Relaxed structures: BaCa6

Films of BaCa6 with (10-10) faces were cut to different thicknesses. Each has the bulk's composition, and bare surfaces. Indices refer to the conventional cell of the ordered crystal (R-3). On the cubic axes of the simpler crystal in which Ca and Ba aren't told apart, (10-10) is of the type {541}. The in-plane lattice was held at the bulk's, and all atoms relaxed.

The (10-10) surface of BaCa6 (R-3), 4.7 Å film, relaxed in PBEsol (GPAW):
7
Lattice="16.4526 0 0 0 3.7958 0 0 0 17.0068" pbc="T T F"
Ca 0.918 2.63 7.069
Ca 4.758 3.114 7.118
Ca 13.644 1.431 7.286
Ba 8.226 1.265 8.503
Ca 2.809 1.099 9.72
Ca 11.694 3.212 9.889
Ca 15.535 3.696 9.938

The (10-10) surface of BaCa6 (R-3), 9.5 Å film, relaxed in PBEsol (GPAW):
14
Lattice="16.4526 0 0 0 3.7958 0 0 0 21.7526" pbc="T T F"
Ca 13.854 0.746 6.768
Ca 0.862 2.211 7.365
Ba 8.284 1.132 8.034
Ca 4.35 0 8.084
Ca 11.762 2.597 9.285
Ca 15.293 3.664 10.041
Ca 2.239 1.503 10.73
Ca 5.988 2.293 11.022
Ca 9.386 0.131 11.712
Ca 12.917 1.199 12.468
Ca 3.877 0 13.668
Ba 16.395 2.663 13.719
Ca 7.365 1.585 14.388
Ca 10.825 3.05 14.984

The (10-10) surface of BaCa6 (R-3), 14.2 Å film, relaxed in PBEsol (GPAW):
21
Lattice="16.4526 0 0 0 3.7958 0 0 0 26.4985" pbc="T T F"
Ca 13.238 0.414 6.788
Ca 0.401 2.361 7.312
Ca 4.362 3.46 7.835
Ba 8.468 0.455 8.008
Ca 11.672 2.246 9.593
Ca 14.976 0.251 10.035
Ca 2.217 1.297 10.342
Ca 5.999 1.911 10.851
Ca 9.287 3.642 11.941
Ca 12.677 1.354 13.021
Ba 0 2.531 13.249
Ca 3.776 3.707 13.478
Ca 7.165 1.419 14.557
Ca 10.453 3.15 15.647
Ca 14.236 3.764 16.157
Ca 1.476 1.014 16.463
Ca 4.781 2.815 16.906
Ba 7.984 0.811 18.49
Ca 12.091 1.601 18.663
Ca 16.052 2.7 19.187
Ca 3.215 0.852 19.71
